Ag4TlF5 (R-3m)

This crystal was built from Ag4TlCl5 (R-3m; itself made from AgCl by substitution) by replacing Cl by F.

Method
PBE: plane-wave DFT (VASP), gave the structure
PET-MAD-S 1.6: machine-learned potential, relaxed for itself
r2SCAN: meta-GGA DFT (VASP), at the PBE geometry

Computing times, on virtual CPUs of a shared server
Method | k-points | One run
PBE (VASP) | 9×9×9 | 2.3 min on 8 CPUs
r2SCAN (VASP) | 9×9×9 | 11 min on 8 CPUs
PET-MAD-S 1.6 | n/a | under 1 s on 1 CPU
One run is the wall time to compute the 10-atom cell from scratch, at fixed geometry with those k-points, plus any analysis of its bands, orbitals and charges, which differs between methods.

Spin-orbit coupling is left out of the properties listed below, though the crystal holds Tl.

Structure
The crystal is trigonal (R-3m). Its primitive cell in fractional coordinates:
a, b, c = 3.82, 3.82, 13.266 Å; α, β, γ = 98.28°, 98.28°, 60°
F 0 0 0
F 0.605 0.605 0.815
F 0.2096 0.2096 0.6289
F 0.7904 0.7904 0.3711
F 0.395 0.395 0.185
Ag 0.6974 0.6974 0.0921
Ag 0.3026 0.3026 0.9079
Ag 0.908 0.908 0.7241
Ag 0.092 0.092 0.2759
Tl 0.5 0.5 0.5

Tl has 6 F at 2.78 Å; Ag has 6 F at 2.51 to 2.53 Å.

Properties
Property | Method and value
Band gap (eV) | PBE gives 0.00, r2SCAN gives 0.40
Formation energy (eV/atom) | PBE gives −1.100, PET-MAD-S 1.6 gives −1.303
Volume per atom (Å³) | PBE gives 16.53, PET-MAD-S 1.6 gives 15.29
Bulk modulus (GPa) | PET-MAD-S 1.6 gives 53

It has no band gap in PBE. Local-orbital LDA in the program SIESTA has no result, as it relaxes the parent to another structure. Local-orbital LDA in the program CP2K has no result, as it relaxes the crystal to another structure.

Stability
At 0 K, PET-MAD-S 1.6 finds it unstable, with imaginary vibration in a supercell of 40 atoms (down to 37i cm⁻¹).